Relaxed structures: MgFe6Ge4

The outermost plane of Ge on both faces of a (0001) film of MgFe6Ge4 was replaced by Si, Sn or Pb. The film has 22 atoms in its cell. They relaxed, at the in-plane lattice that an earlier step gave it.

A (0001) film of MgFe6Ge4, about 13 Å thick (on the ordered crystal's own axes), spin-polarized, relaxed in PBEsol:
22
Lattice="4.9544 0 0 -2.4772 4.2906 0 0 0 24.6725" pbc="T T F"
Ge 2.477 1.43 6.374
Fe 0 1.436 7.168
Fe -1.233 3.572 7.168
Fe 1.233 3.572 7.168
Mg 2.477 1.43 8.989
Ge 0 0 9.123
Ge 0 2.86 9.148
Fe 0 1.399 11.121
Fe -1.266 3.591 11.121
Fe 1.266 3.591 11.121
Ge 2.477 1.43 11.615
Ge 0 2.86 13.058
Fe 1.211 0.699 13.552
Fe 3.743 0.699 13.552
Fe 2.477 2.892 13.552
Ge 0 0 15.55
Ge 2.477 1.43 15.525
Mg 0 2.86 15.684
Fe 1.244 0.718 17.504
Fe 3.71 0.718 17.504
Fe 2.477 2.854 17.504
Ge 0 2.86 18.299

A (0001) film of MgFe6Ge4, about 13 Å thick (on the ordered crystal's own axes), with Si for the outermost Ge, spin-polarized, relaxed in PBEsol:
22
Lattice="4.9544 0 0 -2.4772 4.2906 0 0 0 24.9279" pbc="T T F"
Si 2.477 1.43 6.594
Fe 0 1.436 7.273
Fe -1.233 3.573 7.273
Fe 1.233 3.573 7.273
Ge 0 0 9.23
Mg 2.477 1.43 9.166
Ge 0 2.86 9.256
Fe 0 1.398 11.23
Fe -1.267 3.592 11.23
Fe 1.267 3.592 11.23
Ge 2.477 1.43 11.765
Ge 0 2.86 13.163
Fe 1.211 0.699 13.698
Fe 3.744 0.699 13.698
Fe 2.477 2.893 13.698
Ge 0 0 15.697
Ge 2.477 1.43 15.672
Mg 0 2.86 15.762
Fe 1.244 0.718 17.655
Fe 3.711 0.718 17.655
Fe 2.477 2.854 17.655
Si 0 2.86 18.334

A (0001) film of MgFe6Ge4, about 13 Å thick (on the ordered crystal's own axes), with Sn for the outermost Ge, spin-polarized, relaxed in PBEsol:
22
Lattice="4.9544 0 0 -2.4772 4.2906 0 0 0 24.9279" pbc="T T F"
Sn 2.477 1.43 6.224
Fe 0 1.438 7.341
Fe -1.232 3.572 7.341
Fe 1.232 3.572 7.341
Mg 2.477 1.43 9.001
Ge 0 0 9.291
Ge 0 2.86 9.315
Fe 0 1.399 11.289
Fe -1.266 3.591 11.289
Fe 1.266 3.591 11.289
Ge 2.477 1.43 11.691
Ge 0 2.86 13.237
Fe 1.212 0.7 13.639
Fe 3.743 0.7 13.639
Fe 2.477 2.892 13.639
Ge 0 0 15.637
Ge 2.477 1.43 15.613
Mg 0 2.86 15.927
Fe 1.245 0.719 17.587
Fe 3.709 0.719 17.587
Fe 2.477 2.853 17.587
Sn 0 2.86 18.704

A (0001) film of MgFe6Ge4, about 13 Å thick (on the ordered crystal's own axes), with Pb for the outermost Ge, spin-polarized, relaxed in PBEsol:
22
Lattice="4.9544 0 0 -2.4772 4.2906 0 0 0 24.9279" pbc="T T F"
Pb 2.477 1.43 5.994
Fe 0 1.439 7.382
Fe -1.231 3.571 7.382
Fe 1.231 3.571 7.382
Mg 2.477 1.43 8.846
Ge 0 0 9.327
Ge 0 2.86 9.352
Fe 0 1.399 11.33
Fe -1.266 3.591 11.33
Fe 1.266 3.591 11.33
Ge 2.477 1.43 11.633
Ge 0 2.86 13.295
Fe 1.212 0.7 13.598
Fe 3.743 0.7 13.598
Fe 2.477 2.892 13.598
Ge 0 0 15.601
Ge 2.477 1.43 15.576
Mg 0 2.86 16.082
Fe 1.246 0.719 17.546
Fe 3.708 0.719 17.546
Fe 2.477 2.852 17.546
Pb 0 2.86 18.933
